Relaxed structures: Gd3TiO

In Gd3TiO, every Gd atom was replaced by La, Er or Lu. Each began in the structure of Gd3TiO, and the atoms and the lattice relaxed within its symmetry.

Lu3TiO (P4/mmm), held on the lattice of Gd3TiO, spin-polarized, relaxed in PBEsol:
{"group": "P4/mmm", "cell": {"a": 4.758, "c": 4.728}, "sites": [["Lu", "1c", 0.5, 0.5, 0], ["Lu", "2e", 0, 0.5, 0.5], ["O", "1d", 0.5, 0.5, 0.5], ["Ti", "1a", 0, 0, 0]]}
